Relaxed structures: ZrNiSn

In strained ZrNiSn, one Sn atom in 8 was replaced by Al or P. All runs used one cell of 24 atoms, in which the atoms and the lattice normal to the strained plane relaxed.

ZrNiSn (I-4m2), under -1% of biaxial strain in the (001) plane, relaxed in PBEsol (GPAW):
{"group": "I-4m2", "cell": {"a": 4.249, "c": 6.095}, "sites": [["Ni", "2c", 0, 0.5, 0.25], ["Sn", "2b", 0, 0, 0.5], ["Zr", "2a", 0, 0, 0]]}

Al substituting for Sn in ZrNiSn (I-4m2), under -1% of biaxial strain in the (001) plane, 1 in 8, relaxed in PBEsol (GPAW):
{"group": "I-4m2", "cell": {"a": 8.499, "c": 12.161}, "sites": [["Al", "2d", 0, 0.5, 0.75], ["Ni", "8i", 0, 0.2494, 0.1248], ["Ni", "8i", 0, 0.2535, 0.6266], ["Sn", "2c", 0, 0.5, 0.25], ["Sn", "4e", 0, 0, 0.2499], ["Sn", "8g", 0.2499, 0.2499, 0], ["Zr", "2a", 0, 0, 0], ["Zr", "2b", 0, 0, 0.5], ["Zr", "4f", 0, 0.5, 0.5025], ["Zr", "8h", 0.247, 0.253, 0.75]]}
